Relaxed structures from a DFT study of B on O's site in La2O3 (P-3m1)

They can include metastable forms and reference structures, such as a clean host or a free molecule. Learned potentials proposed many of the starting structures, and made any amorphous part.

A periodic cell (BLa24O35, charge -3), relaxed in r2SCAN:
60
Lattice="7.8705 0 -6.1266 -3.9353 6.8161 -6.1266 3.9353 6.8161 6.1266" pbc="T T T"
O 1.981 5.678 -8.201
O 5.902 5.69 -8.199
O 3.934 9.081 -8.202
La 3.942 4.504 -7.599
La 1.935 7.969 -7.599
La 5.94 7.974 -7.601
O 1.969 3.407 -6.128
O 5.838 3.428 -6.099
B -3.931 6.815 -6.126
O 0.059 6.866 -6.102
O 1.973 10.222 -6.128
O 5.923 10.157 -6.1
O 3.938 6.816 -6.047
La 7.855 2.214 -4.586
La 3.947 2.271 -4.6
La -2.004 5.723 -4.587
La 1.966 5.709 -4.636
La 5.885 5.66 -4.636
La 0.002 9.081 -4.602
La 3.966 9.078 -4.636
La 7.872 9.09 -4.601
La 5.966 12.504 -4.587
O 3.912 4.549 -3.954
O 0.056 4.568 -3.967
O 7.83 4.576 -3.968
O 5.917 7.924 -3.954
O 1.989 7.973 -3.952
O 3.931 11.302 -3.966
O 5.826 1.148 -3.833
O -1.907 8.01 -3.836
O 7.901 11.278 -3.833
O -0.021 2.351 -2.294
O 9.787 5.621 -2.291
O 2.054 12.482 -2.293
O 3.947 2.329 -2.162
O 1.962 5.707 -2.176
O 5.889 5.658 -2.175
O 0.049 9.056 -2.161
O 3.968 9.082 -2.177
O 7.822 9.064 -2.16
La 1.913 1.126 -1.541
La 0.008 4.54 -1.528
La 7.877 4.549 -1.527
La 3.911 4.554 -1.494
La 5.912 7.923 -1.491
La 9.882 7.909 -1.541
La 1.995 7.971 -1.493
La 0.025 11.416 -1.542
La 3.934 11.357 -1.527
O 3.938 6.817 -0.082
O 1.955 3.475 -0.031
O 0.007 6.815 -0.002
O 7.82 6.768 -0.023
O 2.043 10.201 -0.029
La 1.939 5.656 1.473
La 5.945 5.663 1.473
La 3.937 9.129 1.472
O 3.945 4.55 2.072
O 1.976 7.942 2.072
O 5.897 7.954 2.073

A periodic cell (BLa24O35, charge -1, atomic moments summing to 1.1 μB), relaxed in r2SCAN:
60
Lattice="7.8705 0 -6.1266 -3.9353 6.8161 -6.1266 3.9353 6.8161 6.1266" pbc="T T T"
O 1.957 5.679 -8.25
O 5.925 5.667 -8.233
O 3.946 9.113 -8.223
La 3.933 4.54 -7.609
La 5.917 7.944 -7.619
La 1.965 7.964 -7.606
O 1.967 3.409 -6.129
O 5.875 3.425 -6.1
B -3.931 6.815 -6.127
O 0.019 6.832 -6.109
O 3.938 6.811 -6.1
O 1.974 10.22 -6.128
O 5.938 10.193 -6.114
La 3.962 2.27 -4.61
La 7.855 2.311 -4.553
La -1.939 5.654 -4.563
La 1.98 5.68 -4.621
La 5.898 5.682 -4.62
La -0.014 9.053 -4.63
La 3.941 9.083 -4.63
La 7.853 9.109 -4.623
La 5.917 12.494 -4.575
O 0.048 4.538 -3.955
O 3.938 4.542 -3.952
O 5.901 7.945 -3.962
O 1.978 7.951 -3.97
O 3.942 11.339 -3.974
O 5.888 1.153 -3.867
O 7.862 4.594 -3.94
O -1.968 7.955 -3.908
O 7.886 11.34 -3.873
O -0.008 2.29 -2.254
O 1.991 12.478 -2.262
O 3.937 2.292 -2.155
O 1.979 5.685 -2.167
O 5.901 5.68 -2.157
O 9.847 5.676 -2.22
O 0.018 9.037 -2.188
O 3.941 9.089 -2.178
O 7.83 9.094 -2.171
La 1.962 1.138 -1.552
La 9.818 7.978 -1.565
La 0.024 11.32 -1.577
La 0.026 4.521 -1.506
La 3.937 4.547 -1.499
La 7.894 4.577 -1.497
La 1.981 7.947 -1.507
La 5.897 7.951 -1.508
La 3.919 11.36 -1.516
O 1.941 3.437 -0.019
O 0.006 6.815 -0.001
O 3.938 6.822 -0.029
O 7.861 6.802 -0.014
O 2.004 10.204 -0.026
La 1.963 5.689 1.491
La 5.915 5.668 1.479
La 3.945 9.093 1.48
O 3.934 4.519 2.093
O 1.953 7.965 2.107
O 5.922 7.953 2.121

A periodic cell (BLa24O35, charge +1, atomic moments summing to 1.1 μB), relaxed in r2SCAN:
60
Lattice="7.8705 0 -6.1266 -3.9353 6.8161 -6.1266 3.9353 6.8161 6.1266" pbc="T T T"
O 5.935 5.764 -8.358
O 4.046 9.087 -8.369
O 1.992 5.701 -8.247
La 3.952 4.565 -7.582
La 2.02 7.979 -7.637
La 5.888 7.948 -7.374
O 2.021 3.437 -6.121
O 0.177 6.843 -6.081
O 3.978 6.866 -6.088
O 7.825 6.924 -6.11
O 5.912 10.131 -6.091
O 5.941 3.528 -6.009
B -3.762 6.899 -5.98
O 1.963 10.12 -6.01
O -2.67 7.533 -5.313
La 0.066 9.085 -4.754
La 3.935 2.328 -4.6
La 7.716 2.505 -4.611
La -1.934 5.389 -4.594
La 1.968 5.718 -4.619
La 5.882 5.726 -4.512
La 3.916 9.093 -4.52
La 7.856 9.063 -4.524
La 5.886 12.5 -4.534
O 0.075 4.472 -3.956
O 5.871 1.183 -3.915
O 3.927 4.584 -3.91
O 7.873 4.689 -3.866
O 1.956 7.985 -3.905
O 3.953 11.338 -3.885
O 5.882 7.968 -3.836
O 7.855 11.304 -3.839
O -0.188 8.968 -2.37
O 0.027 2.293 -2.156
O 1.94 5.727 -2.153
O 2.016 12.475 -2.156
O 3.975 2.334 -2.133
O 5.906 5.671 -2.058
O 9.902 5.653 -2.14
O 3.901 9.093 -2.055
O 7.882 9.087 -2.059
La 2.04 1.152 -1.553
La 0.018 11.271 -1.569
La 0.015 4.566 -1.509
La 3.903 4.601 -1.476
La 7.931 4.567 -1.451
La 9.846 7.925 -1.508
La 1.88 7.971 -1.498
La 3.989 11.37 -1.468
La 5.898 7.963 -1.413
O 1.958 3.587 0.046
O 7.917 6.716 0.019
O 3.908 6.812 0.061
O 1.857 10.186 0.056
La 2.023 5.679 1.521
La 5.946 5.655 1.521
La 3.959 9.014 1.522
O 3.991 4.502 2.142
O 5.947 7.941 2.124
O 1.977 7.953 2.215

A periodic cell (BLa24O35, charge +3), relaxed in r2SCAN:
60
Lattice="7.8705 0 -6.1266 -3.9353 6.8161 -6.1266 3.9353 6.8161 6.1266" pbc="T T T"
O 1.942 5.802 -8.449
O 3.871 9.129 -8.355
O 5.936 5.716 -8.28
La 3.921 4.643 -7.679
La 5.881 7.975 -7.662
La 2.057 7.939 -7.399
B 7.766 0.348 -6.168
O 0.052 6.738 -6.172
O 3.923 6.821 -6.175
O 5.774 3.55 -6.136
O 5.891 10.152 -6.06
O 1.949 3.448 -6.05
O 6.714 0.679 -5.287
La 3.826 2.354 -4.731
La 5.859 12.225 -4.685
La 8.077 2.58 -4.6
La 5.83 5.678 -4.611
La 3.907 9.043 -4.592
La 0.015 9.14 -4.573
La 7.835 9.085 -4.644
La -1.895 5.61 -4.55
La 1.897 5.597 -4.535
O 1.935 7.901 -3.989
O 5.882 7.92 -3.983
O -1.98 7.964 -4.024
O 3.85 11.322 -4.024
O 7.912 11.355 -4
O 3.876 4.538 -3.944
O 7.901 4.743 -3.894
O -0.009 4.328 -3.728
O 4.206 2.178 -2.391
O -0.019 9.095 -2.17
O 3.901 9.088 -2.171
O 7.688 9.196 -2.212
O 2.016 12.508 -2.223
O 5.845 5.647 -2.147
O 1.95 5.652 -2.14
O 9.845 5.749 -1.977
La 5.826 7.916 -1.568
La 3.948 11.37 -1.583
La 2.302 1.044 -1.536
La 3.933 4.479 -1.519
La 7.819 4.582 -1.482
La 1.927 7.915 -1.549
La 9.502 8.036 -1.478
La 0.062 11.348 -1.532
La -0.001 4.644 -1.371
O 0.086 1.451 -0.903
O 0.044 6.789 -0.078
O 5.822 3.361 -0.012
O 7.714 6.939 -0.032
O 2.04 10.246 -0.016
O 2.043 3.514 0.062
O 3.895 6.848 0.051
La 3.908 9.091 1.273
La 5.862 5.743 1.497
La 2.043 5.809 1.593
O 3.933 4.588 2.217
O 5.829 8.064 2.245
O 2.009 8.09 2.284

A periodic cell (BLa24O35, charge -2, atomic moments summing to 0.5 μB), relaxed in r2SCAN:
60
Lattice="7.8705 0 -6.1266 -3.9353 6.8161 -6.1266 3.9353 6.8161 6.1266" pbc="T T T"
O 1.969 5.675 -8.209
O 5.911 5.68 -8.207
O 3.94 9.093 -8.208
La 3.937 4.518 -7.598
La 1.952 7.964 -7.597
La 5.93 7.963 -7.598
O 1.97 3.407 -6.128
O 5.855 3.415 -6.099
B -3.931 6.816 -6.127
O 3.938 6.815 -6.057
O 0.04 6.855 -6.1
O 1.974 10.222 -6.127
O 5.924 10.18 -6.098
La 3.958 2.269 -4.608
La 7.861 2.255 -4.579
La -1.971 5.697 -4.58
La 1.972 5.696 -4.631
La 5.892 5.671 -4.632
La -0.006 9.072 -4.608
La 3.953 9.079 -4.631
La 7.867 9.103 -4.609
La 5.928 12.49 -4.581
O 3.925 4.544 -3.954
O 0.044 4.556 -3.966
O 7.846 4.571 -3.969
O 5.914 7.937 -3.956
O 1.979 7.964 -3.953
O 3.93 11.32 -3.966
O 5.864 1.143 -3.845
O -1.933 7.983 -3.845
O 7.89 11.316 -3.844
O -0.011 2.315 -2.284
O 9.812 5.648 -2.283
O 2.015 12.489 -2.283
O 3.95 2.311 -2.162
O 1.966 5.693 -2.173
O 5.899 5.667 -2.175
O 0.033 9.062 -2.159
O 3.954 9.086 -2.175
O 7.834 9.075 -2.163
La 1.951 1.141 -1.547
La 0.012 4.528 -1.52
La 3.926 4.552 -1.497
La 7.884 4.559 -1.52
La 5.906 7.935 -1.497
La 9.849 7.934 -1.549
La 1.986 7.96 -1.496
La 0.018 11.377 -1.548
La 3.922 11.36 -1.521
O 3.94 6.817 -0.071
O 1.954 3.452 -0.032
O 0.005 6.815 -0.001
O 7.84 6.777 -0.026
O 2.024 10.214 -0.029
La 1.95 5.669 1.47
La 5.929 5.666 1.471
La 3.942 9.113 1.47
O 3.94 4.538 2.08
O 1.967 7.953 2.08
O 5.91 7.955 2.081

A periodic cell (BLa24O35, atomic moments summing to 0.6 μB), relaxed in r2SCAN:
60
Lattice="7.8705 0 -6.1266 -3.9353 6.8161 -6.1266 3.9353 6.8161 6.1266" pbc="T T T"
O 2.019 5.708 -8.262
O 5.931 5.775 -8.335
O 4.043 9.086 -8.317
La 3.962 4.545 -7.577
La 1.989 7.982 -7.618
La 5.884 7.94 -7.378
O 2.01 3.441 -6.131
O 0.195 6.813 -6.117
O 3.978 6.847 -6.053
O 7.84 6.905 -6.104
O 5.948 10.126 -6.085
O 5.931 3.529 -6.046
O 1.958 10.126 -6.026
B -3.734 6.956 -5.917
O -2.564 7.593 -5.189
La 0.021 9.064 -4.746
La 3.914 2.304 -4.574
La 7.721 2.463 -4.59
La -1.951 5.424 -4.605
La 1.973 5.713 -4.619
La 5.965 12.539 -4.564
La 5.884 5.704 -4.505
La 3.921 9.098 -4.527
La 7.856 9.058 -4.51
O 0.084 4.484 -3.977
O 5.831 1.209 -3.854
O 3.931 4.563 -3.901
O 1.942 7.998 -3.927
O 3.99 11.351 -3.928
O 7.88 4.701 -3.842
O 5.876 7.949 -3.841
O 7.873 11.275 -3.808
O -0.204 8.945 -2.386
O 0.013 2.311 -2.229
O 1.942 5.734 -2.173
O 2.024 12.458 -2.218
O 3.919 2.321 -2.094
O 9.924 5.658 -2.109
O 3.906 9.104 -2.079
O 5.905 5.66 -2.043
O 7.868 9.072 -2.048
La 0.047 11.265 -1.563
La 1.964 1.126 -1.531
La 0.022 4.556 -1.517
La 3.884 4.594 -1.465
La 9.866 7.946 -1.483
La 1.889 7.974 -1.51
La 4.006 11.394 -1.502
La 7.944 4.576 -1.447
La 5.896 7.955 -1.419
O 1.927 3.619 0.02
O 7.912 6.745 0.025
O 3.88 6.82 0.021
O 1.846 10.152 0.015
La 5.956 5.639 1.506
La 2.014 5.688 1.536
La 3.94 9.034 1.502
O 3.981 4.487 2.114
O 5.918 7.929 2.103
O 1.976 7.953 2.204

A periodic cell (BLa24O35, atomic moments summing to 1.6 μB), relaxed in r2SCAN:
60
Lattice="7.8705 0 -6.1266 -3.9353 6.8161 -6.1266 3.9353 6.8161 6.1266" pbc="T T T"
O 5.93 5.648 -8.245
O 1.936 5.672 -8.249
O 3.953 9.12 -8.247
La 3.92 4.555 -7.618
La 5.908 7.931 -7.617
La 1.991 7.96 -7.615
O 5.897 3.393 -6.103
B -3.931 6.811 -6.124
O 0.003 6.827 -6.105
O 3.936 6.812 -6.133
O 1.974 10.215 -6.125
O 5.929 10.21 -6.115
La 3.988 2.273 -4.635
La 1.985 5.663 -4.615
La 5.91 5.693 -4.613
La -0.012 9.042 -4.636
La 3.92 9.076 -4.616
La 7.846 9.119 -4.634
La 7.879 2.331 -4.539
La -1.91 5.642 -4.538
La 5.85 12.465 -4.539
O 3.953 4.546 -3.963
O 1.971 7.932 -3.964
O 5.895 7.954 -3.964
O 5.923 1.128 -3.909
O 0.044 4.518 -3.937
O 7.874 4.585 -3.939
O -1.973 7.937 -3.911
O 3.902 11.332 -3.946
O 7.87 11.372 -3.912
O 0.009 2.252 -2.211
O 3.977 2.291 -2.181
O 1.985 5.67 -2.159
O 5.908 5.69 -2.156
O 9.854 5.689 -2.212
O 0.007 9.04 -2.184
O 3.925 9.078 -2.164
O 7.833 9.109 -2.179
O 1.957 12.498 -2.216
La 2.026 1.16 -1.583
La 9.789 7.984 -1.584
La 0.002 11.294 -1.585
La 0.034 4.504 -1.488
La 3.955 4.545 -1.508
La 7.893 4.582 -1.488
La 1.969 7.93 -1.508
La 5.891 7.962 -1.509
La 3.895 11.349 -1.486
O 1.954 3.409 -0.017
O 0.007 6.813 0.003
O 3.939 6.818 0.009
O 7.88 6.801 -0.012
O 1.986 10.23 -0.015
O 5.897 10.225 -0.002
La 1.972 5.698 1.493
La 5.889 5.668 1.494
La 3.958 9.074 1.494
O 3.927 4.506 2.122
O 1.948 7.978 2.125
O 5.945 7.955 2.124

A periodic cell (BLa24O35, charge +2, atomic moments summing to 0.5 μB), relaxed in r2SCAN:
60
Lattice="7.8705 0 -6.1266 -3.9353 6.8161 -6.1266 3.9353 6.8161 6.1266" pbc="T T T"
B 4.053 6.868 -12.047
O 5.957 5.75 -8.378
O 4.059 9.108 -8.394
O 1.961 5.71 -8.265
La 2.07 7.98 -7.664
La 3.941 4.595 -7.608
La 5.892 7.935 -7.389
O 2.016 3.453 -6.128
O 0.1 6.837 -6.055
O 3.97 6.864 -6.129
O 7.817 6.931 -6.118
O 5.905 10.156 -6.101
O 5.934 3.545 -6.011
O 1.979 10.133 -6.01
O -2.813 7.437 -5.276
La 0.109 9.087 -4.755
La 3.966 2.344 -4.625
La 7.717 2.574 -4.633
La -1.872 5.332 -4.611
La 1.975 5.692 -4.606
La 5.877 5.75 -4.52
La 3.908 9.102 -4.523
La 7.846 9.079 -4.542
La 5.83 12.478 -4.543
O 5.921 1.17 -3.966
O 0.103 4.416 -3.91
O 3.934 4.59 -3.904
O 7.877 4.727 -3.873
O 1.975 7.957 -3.909
O 5.873 7.988 -3.852
O 3.922 11.362 -3.87
O 7.853 11.353 -3.887
O -0.174 8.956 -2.372
O 4.029 2.337 -2.151
O 0.043 2.207 -2.08
O 1.951 5.707 -2.123
O 5.904 5.694 -2.064
O 9.917 5.666 -2.142
O 3.89 9.102 -2.064
O 7.867 9.12 -2.082
O 1.943 12.516 -2.086
La 2.132 1.192 -1.567
La -0.013 11.218 -1.576
La 0.023 4.549 -1.495
La 3.93 4.609 -1.474
La 7.923 4.586 -1.457
La 9.787 7.939 -1.521
La 1.885 7.957 -1.495
La 3.966 11.369 -1.457
La 5.884 7.99 -1.427
O 7.925 6.735 0.013
O 1.976 3.496 0.069
O 3.937 6.819 0.099
O 1.883 10.165 0.067
La 2.033 5.693 1.52
La 5.918 5.676 1.531
La 3.974 8.972 1.544
O 3.99 4.499 2.147
O 1.965 7.96 2.217
O 5.992 7.955 2.159

A periodic cell (BLa24O35, charge +5), relaxed in r2SCAN:
60
Lattice="7.8705 0 -6.1266 -3.9353 6.8161 -6.1266 3.9353 6.8161 6.1266" pbc="T T T"
B 3.937 6.816 -11.364
O 2.014 5.693 -8.536
O 5.871 5.72 -8.535
O 3.923 9.041 -8.536
La 3.933 4.642 -7.494
La 2.056 7.908 -7.491
La 5.818 7.903 -7.489
O 2.202 3.474 -6.069
O 3.933 6.813 -6.113
O 7.698 6.985 -6.067
O 1.909 9.992 -6.066
O 5.883 3.63 -6.01
O 0.201 6.723 -6.011
O 5.721 10.096 -6.01
O 6.685 0.707 -5.235
O -2.73 7.491 -5.234
O 7.854 12.253 -5.228
La 7.899 2.742 -4.765
La -1.571 5.424 -4.763
La 5.483 12.286 -4.765
La 3.895 2.353 -4.633
La 7.821 9.01 -4.634
La 0.091 9.084 -4.63
La 2.052 5.653 -4.454
La 5.882 5.766 -4.457
La 3.871 9.026 -4.455
O 0.196 4.377 -3.82
O 3.978 4.543 -3.804
O 7.917 4.798 -3.823
O 1.946 7.913 -3.804
O 5.881 7.989 -3.805
O 3.693 11.273 -3.823
O 4.149 2.168 -2.27
O -0.194 8.96 -2.266
O 7.854 9.323 -2.273
O 1.977 5.667 -1.975
O 5.909 5.694 -1.977
O 3.92 9.087 -1.977
O -0.021 2.2 -1.892
O 9.912 5.7 -1.89
O 1.914 12.551 -1.888
La 2.098 1.215 -1.501
La 7.858 4.496 -1.5
La -0.035 4.581 -1.498
La 9.707 8.032 -1.502
La 0.002 11.209 -1.499
La 3.981 11.373 -1.501
La 3.979 4.508 -1.431
La 1.915 7.931 -1.43
La 5.912 8.008 -1.431
O 2.038 3.451 0.179
O 3.936 6.816 0.206
O 7.798 6.855 0.179
O 1.973 10.142 0.18
La 2.086 5.721 1.591
La 5.807 5.762 1.592
La 3.914 8.966 1.591
O 3.97 4.49 2.247
O 1.905 7.949 2.244
O 5.934 8.009 2.244

A periodic cell (BLa24O35, charge +4, atomic moments summing to 0.4 μB), relaxed in r2SCAN:
60
Lattice="7.8705 0 -6.1266 -3.9353 6.8161 -6.1266 3.9353 6.8161 6.1266" pbc="T T T"
B 3.809 6.738 -11.486
O 1.978 5.69 -8.49
O 5.854 5.694 -8.427
O 3.896 9.022 -8.448
La 3.907 4.653 -7.468
La 5.864 7.928 -7.522
La 2.03 7.905 -7.415
O 2.188 3.479 -6.055
O 3.923 6.797 -6.085
O 1.901 10.032 -6.091
O 5.898 3.574 -6.018
O 0.168 6.753 -5.999
O 7.766 6.923 -6.028
O 5.684 10.12 -5.979
O -2.892 7.382 -5.631
O 6.595 0.678 -5.226
O 7.776 12.188 -5.151
La 3.938 2.343 -4.659
La 8.008 2.606 -4.653
La 7.828 9.023 -4.66
La 5.424 12.272 -4.705
La -1.609 5.574 -4.643
La 5.917 5.725 -4.492
La 3.9 9.008 -4.459
La 0.091 9.11 -4.51
La 2.047 5.652 -4.445
O 0.171 4.439 -3.802
O 3.984 4.534 -3.827
O 7.933 4.725 -3.828
O 1.958 7.915 -3.783
O 5.925 7.968 -3.832
O 3.643 11.231 -3.803
O 4.193 2.16 -2.323
O 7.864 9.333 -2.289
O -0.047 9.048 -2.065
O -0.012 2.217 -2.009
O 2.001 5.651 -1.978
O 5.913 5.692 -2.019
O 3.962 9.07 -1.981
O 1.922 12.587 -2.016
O 9.903 5.743 -1.91
La 2.124 1.244 -1.56
La 7.853 4.503 -1.485
La -0.012 4.558 -1.453
La 9.737 8.07 -1.524
La 0.034 11.287 -1.467
La 3.924 11.365 -1.461
La 4.001 4.484 -1.432
La 1.979 7.915 -1.389
La 5.941 7.993 -1.437
O 2.035 3.423 0.139
O 7.756 6.809 0.149
O 3.931 6.81 0.191
O 2.079 10.27 0.165
La 2.053 5.734 1.589
La 5.786 5.769 1.585
La 3.929 9.039 1.572
O 1.911 7.979 2.201
O 5.943 8.038 2.188
O 3.933 4.516 2.271

A periodic cell (BLa24O35, charge -3), relaxed in r2SCAN:
60
Lattice="7.8705 0 -6.1266 -3.9353 6.8161 -6.1266 3.9353 6.8161 6.1266" pbc="T T T"
O 1.957 5.566 -8.357
O 5.99 5.657 -8.248
B 3.933 9.088 -8.194
La 1.918 7.856 -7.67
La 6.009 7.963 -7.671
La 3.981 4.573 -7.64
O 5.759 3.44 -6.135
O -0.029 6.604 -6.15
O 3.877 6.532 -6.012
O 6.181 10.316 -6.017
La 3.934 9.085 -4.817
La 3.892 2.223 -4.59
La 5.801 5.639 -4.634
La -1.908 5.669 -4.588
La 1.957 5.66 -4.644
La 7.892 9.089 -4.643
La 0.015 9.197 -4.633
La 5.992 12.426 -4.631
La 7.87 2.271 -4.506
O 5.805 1.045 -4.078
O 7.843 4.675 -4.067
O -1.843 7.913 -4.07
O 1.981 7.963 -4.089
O 5.886 7.958 -4.091
O 3.941 11.339 -4.093
O 0.024 4.501 -3.861
O 3.872 4.468 -3.92
O 7.967 11.341 -3.913
O 3.935 9.086 -2.296
O 1.98 5.703 -2.195
O 5.808 5.743 -2.233
O 0.103 9.136 -2.235
O 7.844 9.088 -2.19
O 1.985 12.473 -2.195
O 3.866 2.209 -2.124
O 9.821 5.77 -2.118
O -0.001 2.273 -2.044
La 2.009 7.959 -1.565
La 5.875 7.982 -1.566
La 3.921 11.317 -1.566
La 3.936 4.491 -1.517
La 7.812 4.632 -1.545
La -0.042 11.384 -1.514
La 1.935 1.077 -1.435
La 0.065 4.547 -1.433
La 9.803 8.009 -1.431
O 2.062 3.521 -0.007
O 0.202 6.898 -0.02
O 3.926 6.921 0.006
O 7.695 6.948 -0.022
O 2.062 10.175 0.003
O 5.809 10.162 0.005
O 0.055 13.491 -0.005
O 5.683 3.591 0.111
La 1.95 5.739 1.539
La 5.891 5.695 1.481
La 3.935 9.088 1.547
O 3.902 4.635 2.21
O 5.85 7.948 2.266
O 1.991 7.998 2.268

A periodic cell (BLa24O35, charge -1, atomic moments summing to 1.2 μB), relaxed in r2SCAN:
60
Lattice="7.8705 0 -6.1266 -3.9353 6.8161 -6.1266 3.9353 6.8161 6.1266" pbc="T T T"
O 1.945 5.608 -8.327
O 5.967 5.666 -8.278
B 3.939 9.089 -7.971
La 3.965 4.553 -7.626
La 1.833 7.838 -7.621
La 6.07 7.895 -7.621
O -0.009 6.733 -6.187
O 5.857 3.398 -6.135
O 3.912 6.5 -6.025
O 6.18 10.375 -6.028
La 3.928 9.086 -4.796
La 3.912 2.225 -4.614
La 7.877 2.273 -4.583
La 2 5.643 -4.629
La -1.921 5.675 -4.616
La 5.835 5.657 -4.627
La 7.889 9.137 -4.637
La 0.003 9.155 -4.633
La 5.958 12.459 -4.629
O 1.985 7.953 -4.064
O 5.889 7.972 -4.071
O 3.927 11.337 -4.068
O 5.881 1.108 -3.977
O 7.853 4.585 -3.984
O -1.929 7.939 -3.977
O 0.022 4.524 -3.932
O 3.927 4.458 -3.913
O 7.944 11.393 -3.911
O 3.933 9.082 -2.251
O 3.887 2.221 -2.152
O 1.982 5.69 -2.192
O 5.85 5.736 -2.201
O 9.821 5.747 -2.159
O 0.067 9.108 -2.206
O 7.854 9.092 -2.198
O 1.975 12.48 -2.2
O 0.002 2.274 -2.149
La 2.008 7.947 -1.557
La 5.883 8 -1.56
La 3.906 11.315 -1.559
La 1.929 1.098 -1.488
La 0.046 4.532 -1.488
La 3.934 4.51 -1.5
La 7.838 4.72 -1.497
La 9.828 8.005 -1.489
La -0.021 11.383 -1.497
O 0.066 6.851 -0.063
O 7.825 6.862 -0.06
O 1.977 3.445 -0.01
O 3.905 6.867 -0.004
O 2.024 10.223 -0.007
O 5.87 10.169 -0.007
O 0.032 13.6 -0.005
O 5.646 3.569 0.104
La 1.942 5.722 1.508
La 5.857 5.668 1.489
La 3.936 9.086 1.501
O 3.869 4.591 2.209
O 5.878 7.941 2.193
O 1.971 7.979 2.194

A periodic cell (BLa24O35, charge +1), relaxed in r2SCAN:
60
Lattice="7.8705 0 -6.1266 -3.9353 6.8161 -6.1266 3.9353 6.8161 6.1266" pbc="T T T"
O 5.944 5.72 -8.351
O 1.997 5.671 -8.311
La 5.788 7.947 -7.771
La 1.968 7.939 -7.681
La 3.992 4.574 -7.627
O 5.921 3.486 -6.152
O 0.109 6.817 -6.24
O 3.968 6.873 -6.234
O 7.844 13.494 -6.109
O 5.986 10.296 -6.034
O 7.887 6.424 -5.886
La 7.889 2.04 -5.018
La -1.932 5.62 -4.667
La 3.962 9.089 -4.667
La 7.861 9.093 -4.654
La 3.95 2.291 -4.631
La 5.951 5.642 -4.553
La 1.976 5.693 -4.643
La 0.027 9.098 -4.634
La 5.988 12.475 -4.563
O -1.932 7.911 -4.122
O 3.914 11.408 -4.067
O 5.899 1.136 -4.026
O 0.037 4.52 -4.004
O 3.952 4.591 -3.987
O 5.898 7.937 -3.996
O 1.997 7.977 -3.991
O 7.935 11.34 -3.932
O 7.783 3.88 -3.354
B 7.836 2.747 -2.595
O 3.961 2.293 -2.19
O 1.97 5.722 -2.216
O 3.928 9.108 -2.208
O 7.867 9.126 -2.235
O 0.021 2.238 -2.124
O 9.736 5.699 -2.134
O 5.93 5.752 -2.126
O -0.033 8.984 -2.092
O 1.948 12.484 -2.128
La 2.044 1.129 -1.563
La 9.791 7.978 -1.577
La 0.025 4.56 -1.54
La 3.935 4.573 -1.51
La 2.005 7.963 -1.544
La 5.926 8.046 -1.53
La -0.065 11.324 -1.463
La 3.952 11.371 -1.538
La 7.817 4.848 -1.07
O 7.841 7.036 -0.055
O 1.973 3.501 -0.004
O 1.984 10.188 -0.005
O 5.911 10.211 -0.048
O 5.734 3.542 0.088
O 3.828 6.74 0.115
La 1.962 5.644 1.542
La 3.929 9.069 1.514
La 5.777 5.67 1.596
O 1.956 7.942 2.163
O 5.911 7.959 2.184
O 3.879 4.502 2.294

A periodic cell (BLa24O35, charge +1, atomic moments summing to 1.2 μB), relaxed in r2SCAN:
60
Lattice="7.8705 0 -6.1266 -3.9353 6.8161 -6.1266 3.9353 6.8161 6.1266" pbc="T T T"
O 5.892 5.466 -8.423
O 1.961 5.733 -8.316
La 3.881 4.517 -7.659
La 6.155 7.635 -7.686
La 1.957 7.965 -7.501
B 4.352 9.333 -7.381
O 5.402 9.91 -6.625
O 0.012 6.789 -6.192
O 7.835 0.147 -6.072
O 5.977 3.351 -6.09
O 3.97 6.432 -6.087
La -1.984 5.597 -4.695
La 3.983 2.264 -4.556
La 7.948 2.328 -4.595
La 2.003 5.631 -4.621
La 5.831 5.672 -4.617
La 7.945 9.019 -4.631
La -0.005 9.096 -4.6
La 3.891 9.134 -4.627
La 5.909 12.691 -4.567
O 7.739 11.312 -4.181
O 0.022 4.514 -4.02
O 1.979 7.933 -4.017
O 5.886 8.022 -4.041
O 3.961 11.413 -4.015
O 3.936 4.479 -3.881
O 7.842 4.604 -3.864
O -1.949 7.867 -3.924
O 6.019 1.247 -3.768
O 0.064 2.261 -2.225
O 1.955 5.676 -2.172
O 5.782 5.827 -2.173
O 3.919 9.131 -2.173
O 7.892 9.074 -2.241
O 3.943 2.25 -2.097
O 9.88 5.744 -2.112
O 0.057 9.064 -2.139
O 1.914 12.457 -2.13
La 1.983 1.114 -1.492
La 0.043 4.464 -1.537
La 3.92 4.545 -1.468
La 7.787 4.955 -1.505
La 2.025 7.927 -1.509
La 9.905 8.033 -1.476
La 5.891 8.086 -1.54
La -0.022 11.33 -1.507
La 3.946 11.399 -1.519
O 5.939 10.213 -0.078
O 0.026 6.756 -0.027
O 7.981 6.942 0.021
O 1.981 10.192 0.02
O 1.906 3.4 0.065
O 5.634 3.561 0.136
O 3.89 6.82 0.063
La 1.959 5.685 1.533
La 5.829 5.661 1.538
La 3.965 9.056 1.479
O 5.949 7.936 2.178
O 1.984 7.952 2.174
O 3.876 4.534 2.269
